LiAu2 (P6/mmm)

LiAu2 was derived from LiAg2 (P6/mmm; itself made from NaHg2 by substitution) by replacing Ag by Au.

Method
VASP relaxed the cell in PBEsol, with PBE PAW potentials (Li_sv, Au), a 520 eV cutoff, Gaussian smearing of 0.1 eV. A copy was also relaxed with the machine-learned potential PET-OMat-S, r2SCAN (GPAW) and PBE (GPAW).

Computing times, on virtual CPUs of a shared server
Method | k-points | One run
PBEsol (VASP) | 9×9×14 | not given
PBE (GPAW) | 9×9×14 | 50 s on 2 CPUs
r2SCAN (GPAW) | 9×9×14 | 90 s on 2 CPUs
PET-OMat-S | n/a | under 1 s on 1 CPU
One run is the wall time to compute the 3-atom cell from scratch, at fixed geometry with those k-points, plus any analysis of its bands, orbitals and charges, which differs between methods.

A machine-learned potential finds that this structure, once disturbed, distorts and gains at least 79 meV per atom. The density of states is a broadened average over interpolated bands, and can be 20% or more from the value at the Fermi level itself. The Fermi velocity is from interpolated bands, which at times puts it 10 to 20% too low.

Structure
Hexagonal, P6/mmm (No. 191), with a = 4.648 Å, c = 2.720 Å
Li 1a (0, 0, 0)
Au 2d (1/3, 2/3, 1/2)

Properties
Property | PBEsol | PET-OMat-S | r2SCAN | PBE
Formation energy (eV/atom) | −0.298 | −0.349 | n/a | n/a
Volume per atom (Å³) | 16.97 | 17.91 | 17.75 | 18.12
Density of states at E_F (states/eV per atom) | 0.26 | n/a | 0.25 | 0.27
Highest phonon at Γ (cm⁻¹) | 210 | 169 | 186 | n/a
Mean Fermi velocity (10⁵ m/s) | 11.7 | n/a | 12.3 | 11.6

It has no band gap in PBEsol, and the states at the Fermi level are mainly Au d and Au p.

Stability
At 0 K, PBEsol finds it unstable, with imaginary vibration at the zone centre (down to 35i cm⁻¹).